Relaxed structures: CoZnSnO4

One point defect at a time was put into CoZnSnO4: Co vacancy; Sn-on-Co antisite; Zn vacancy. The perfect cell has 28 atoms. Its lattice was held, and the atoms relaxed.

CoZnSnO4 (Imma), spin-polarized, relaxed in r2SCAN:
{"group": "Imma", "cell": {"a": 5.96, "b": 6.231, "c": 8.691}, "sites": [["Co", "4c", 0.25, 0.25, 0.25], ["O", "8h", 0, 0.017, 0.2348], ["O", "8i", 0.2338, 0.25, 0.0017], ["Sn", "4a", 0, 0, 0], ["Zn", "4e", 0, 0.25, 0.6405]]}

CoZnSnO4 (Imma), spin-polarized, relaxed in r2SCAN+rVV10:
{"group": "Imma", "cell": {"a": 5.941, "b": 6.216, "c": 8.662}, "sites": [["Co", "4c", 0.25, 0.25, 0.25], ["O", "8h", 0, 0.0169, 0.2352], ["O", "8i", 0.2343, 0.25, 0.0019], ["Sn", "4a", 0, 0, 0], ["Zn", "4e", 0, 0.25, 0.6404]]}

A neutral Co vacancy in CoZnSnO4 (Imma), 28-atom cell, spin-polarized, relaxed in PBEsol (doubtful):
{"group": "P2/m", "cell": {"a": 5.844, "b": 6.259, "c": 8.713, "beta": 90.0}, "sites": [["Co", "1a", 0, 0, 0], ["Co", "1f", 0, 0.5, 0.5], ["Co", "1h", 0.5, 0.5, 0.5], ["O", "2m", 0.0096, 0, 0.2259], ["O", "2m", 0.4782, 0, 0.2834], ["O", "2n", 0.0143, 0.5, 0.2769], ["O", "2n", 0.4946, 0.5, 0.2483], ["O", "4o", 0.2214, 0.2312, 0.0123], ["O", "4o", 0.2317, 0.2804, 0.4847], ["Sn", "4o", 0.2606, 0.248, 0.2422], ["Zn", "2m", 0.235, 0, 0.6061], ["Zn", "2n", 0.2251, 0.5, 0.8925]]}

A neutral Co vacancy in CoZnSnO4 (Imma), 28-atom cell, spin-polarized, relaxed in r2SCAN+rVV10:
{"group": "P2/m", "cell": {"a": 5.941, "b": 6.216, "c": 8.662, "beta": 90.0}, "sites": [["Co", "1a", 0, 0, 0], ["Co", "1f", 0, 0.5, 0.5], ["Co", "1h", 0.5, 0.5, 0.5], ["O", "2m", 0.0206, 0, 0.2446], ["O", "2m", 0.485, 0, 0.2694], ["O", "2n", 0.0252, 0.5, 0.2619], ["O", "2n", 0.4949, 0.5, 0.2535], ["O", "4o", 0.2256, 0.2373, 0.0129], ["O", "4o", 0.2434, 0.2729, 0.4847], ["Sn", "4o", 0.2654, 0.2468, 0.2423], ["Zn", "2m", 0.241, 0, 0.6086], ["Zn", "2n", 0.2303, 0.5, 0.8896]]}

A neutral Sn-on-Co antisite in CoZnSnO4 (Imma), 28-atom cell, spin-polarized, relaxed in r2SCAN:
{"group": "P2/m", "cell": {"a": 5.96, "b": 6.231, "c": 8.691, "beta": 90.0}, "sites": [["Co", "1a", 0, 0, 0], ["Co", "1f", 0, 0.5, 0.5], ["Co", "1h", 0.5, 0.5, 0.5], ["O", "2m", 0.0093, 0, 0.2469], ["O", "2m", 0.4815, 0, 0.242], ["O", "2n", 0.0046, 0.5, 0.2465], ["O", "2n", 0.4716, 0.5, 0.2517], ["O", "4o", 0.251, 0.2627, 0.4877], ["O", "4o", 0.2581, 0.2362, 0.0161], ["Sn", "1d", 0.5, 0, 0], ["Sn", "4o", 0.2351, 0.2531, 0.2567], ["Zn", "2m", 0.2519, 0, 0.6085], ["Zn", "2n", 0.2642, 0.5, 0.885]]}

A neutral Sn-on-Co antisite in CoZnSnO4 (Imma), 28-atom cell, spin-polarized, relaxed in PBEsol:
{"group": "P2/m", "cell": {"a": 5.844, "b": 6.259, "c": 8.713, "beta": 90.0}, "sites": [["Co", "1a", 0, 0, 0], ["Co", "1f", 0, 0.5, 0.5], ["Co", "1h", 0.5, 0.5, 0.5], ["O", "2m", 0.0037, 0, 0.2424], ["O", "2m", 0.4837, 0, 0.2422], ["O", "2n", 0.002, 0.5, 0.7486], ["O", "2n", 0.4752, 0.5, 0.2556], ["O", "4o", 0.2506, 0.2639, 0.4899], ["O", "4o", 0.2525, 0.2374, 0.0168], ["Sn", "1d", 0.5, 0, 0], ["Sn", "4o", 0.2335, 0.2534, 0.2584], ["Zn", "2m", 0.2527, 0, 0.6065], ["Zn", "2n", 0.2652, 0.5, 0.8878]]}

A neutral Sn-on-Co antisite in CoZnSnO4 (Imma), 28-atom cell, spin-polarized, relaxed in r2SCAN+rVV10:
{"group": "P2/m", "cell": {"a": 5.941, "b": 6.216, "c": 8.662, "beta": 90.0}, "sites": [["Co", "1a", 0, 0, 0], ["Co", "1f", 0, 0.5, 0.5], ["Co", "1h", 0.5, 0.5, 0.5], ["O", "2m", 0.0092, 0, 0.248], ["O", "2m", 0.4816, 0, 0.242], ["O", "2n", 0.0036, 0.5, 0.2468], ["O", "2n", 0.4715, 0.5, 0.2515], ["O", "4o", 0.2514, 0.2631, 0.4885], ["O", "4o", 0.2569, 0.2361, 0.0157], ["Sn", "1d", 0.5, 0, 0], ["Sn", "4o", 0.2343, 0.2531, 0.2569], ["Zn", "2m", 0.2527, 0, 0.6086], ["Zn", "2n", 0.2645, 0.5, 0.8852]]}

A neutral Zn vacancy in CoZnSnO4 (Imma), 28-atom cell, spin-polarized, relaxed in r2SCAN:
27
Lattice="-5.9603 0 0 0 -6.2306 0 0 0 8.6906" pbc="T T T"
Sn 0 -6.212 0.001
Sn 0 -3.134 0.001
O -4.576 -1.558 0.029
O -1.385 -1.558 0.029
O 0 -2.967 2.064
O 0 -0.149 2.064
Co -4.413 -1.558 2.171
Co -1.548 -1.558 2.171
O -2.98 -2.877 2.347
O -2.98 -0.238 2.347
Zn 0 -4.673 3.111
Sn -2.98 -6.228 4.348
Sn -2.98 -3.118 4.348
O -4.381 -4.673 4.393
O -1.579 -4.673 4.393
O -4.377 -1.558 4.358
O -1.584 -1.558 4.358
Zn 0 -1.558 5.535
O -2.98 -6.092 6.398
O -2.98 -3.254 6.398
O 0 -6.138 6.599
Co -4.494 -4.673 6.557
Co -1.466 -4.673 6.557
O 0 -3.208 6.599
Zn -2.98 -1.558 7.519
O -4.623 -4.673 8.525
O -1.337 -4.673 8.525

A neutral Zn vacancy in CoZnSnO4 (Imma), 28-atom cell, spin-polarized, relaxed in PBEsol (doubtful):
27
Lattice="-5.8441 0 0 0 -6.2588 0 0 0 8.7129" pbc="T T T"
Sn 0 -6.235 0.033
Sn 0 -3.153 0.033
O -4.431 -1.565 0.24
O -1.414 -1.565 0.24
O 0 -2.885 2.125
O 0 -0.244 2.125
Co -4.354 -1.565 2.225
Co -1.491 -1.565 2.225
O -2.922 -2.779 2.318
O -2.922 -0.351 2.318
Zn 0 -4.694 3.081
O -4.352 -1.565 4.16
O -1.492 -1.565 4.16
Sn -2.922 -6.252 4.359
O -4.318 -4.694 4.354
O -1.526 -4.694 4.354
Sn -2.922 -3.137 4.359
Zn 0 -1.565 5.496
O -2.922 -6.173 6.388
O -2.922 -3.216 6.388
Co -4.531 -4.694 6.535
Co -1.313 -4.694 6.535
O 0 -3.119 6.654
O 0 -0.01 6.654
Zn -2.922 -1.565 7.573
O -4.503 -4.694 8.548
O -1.341 -4.694 8.548

A neutral Zn vacancy in CoZnSnO4 (Imma), 28-atom cell, spin-polarized, relaxed in r2SCAN+rVV10:
27
Lattice="-5.9407 0 0 0 -6.2157 0 0 0 8.6619" pbc="T T T"
Sn 0 -6.198 0.006
Sn 0 -3.126 0.006
O -4.559 -1.554 0.024
O -1.382 -1.554 0.024
O 0 -2.96 2.062
O 0 -0.148 2.062
Co -4.398 -1.554 2.163
Co -1.543 -1.554 2.163
O -2.97 -2.879 2.33
O -2.97 -0.229 2.33
Zn 0 -4.662 3.1
Sn -2.97 -6.212 4.329
Sn -2.97 -3.111 4.329
O -4.363 -1.554 4.346
O -1.578 -1.554 4.346
O -4.372 -4.662 4.384
O -1.568 -4.662 4.384
Zn 0 -1.554 5.517
O -2.97 -6.074 6.38
O -2.97 -3.25 6.38
Co -4.481 -4.662 6.537
Co -1.459 -4.662 6.537
O 0 -6.122 6.574
O 0 -3.202 6.574
Zn -2.97 -1.554 7.489
O -4.602 -4.662 8.499
O -1.339 -4.662 8.499
